Relaxed structures: TaMo

The outermost plane of Ta on both faces of a (010) film of TaMo was replaced by Ti, Nb or W. The film has 12 atoms in its cell. They relaxed, at the in-plane lattice that an earlier step gave it.

A (010) film of TaMo, about 14 Å thick ({110} on the underlying cubic axes), relaxed in PBEsol (VASP):
12
Lattice="4.436 0 0 0 3.197 0 0 0 24.5412" pbc="T T F"
Ta 2.218 0 6.505
Mo 0 1.598 6.65
Mo 0 0 8.808
Ta 2.218 1.598 8.805
Ta 2.218 0 11.125
Mo 0 1.598 11.125
Mo 0 0 13.416
Ta 2.218 1.598 13.416
Ta 2.218 0 15.736
Mo 0 1.598 15.733
Mo 0 0 17.891
Ta 2.218 1.598 18.036

A (010) film of TaMo, about 14 Å thick ({110} on the underlying cubic axes), with Ti for the outermost Ta, relaxed in PBEsol (VASP):
12
Lattice="4.436 0 0 0 3.197 0 0 0 24.5324" pbc="T T F"
Ti 2.218 0 6.556
Mo 0 1.598 6.711
Mo 0 0 8.815
Ta 2.218 1.598 8.794
Ta 2.218 0 11.118
Mo 0 1.598 11.121
Mo 0 0 13.411
Ta 2.218 1.598 13.414
Ta 2.218 0 15.738
Mo 0 1.598 15.717
Mo 0 0 17.821
Ti 2.218 1.598 17.977

A (010) film of TaMo, about 14 Å thick ({110} on the underlying cubic axes), with Nb for the outermost Ta, relaxed in PBEsol (VASP):
12
Lattice="4.436 0 0 0 3.197 0 0 0 24.5324" pbc="T T F"
Nb 2.218 0 6.49
Mo 0 1.598 6.667
Mo 0 0 8.81
Ta 2.218 1.598 8.794
Ta 2.218 0 11.118
Mo 0 1.598 11.12
Mo 0 0 13.412
Ta 2.218 1.598 13.414
Ta 2.218 0 15.738
Mo 0 1.598 15.722
Mo 0 0 17.865
Nb 2.218 1.598 18.042

A (010) film of TaMo, about 14 Å thick ({110} on the underlying cubic axes), with W for the outermost Ta, relaxed in PBEsol (VASP):
12
Lattice="4.436 0 0 0 3.197 0 0 0 24.5324" pbc="T T F"
W 2.218 0 6.596
Mo 0 1.598 6.654
Mo 0 0 8.807
Ta 2.218 1.598 8.79
Ta 2.218 0 11.115
Mo 0 1.598 11.124
Mo 0 0 13.408
Ta 2.218 1.598 13.417
Ta 2.218 0 15.743
Mo 0 1.598 15.726
Mo 0 0 17.878
W 2.218 1.598 17.937
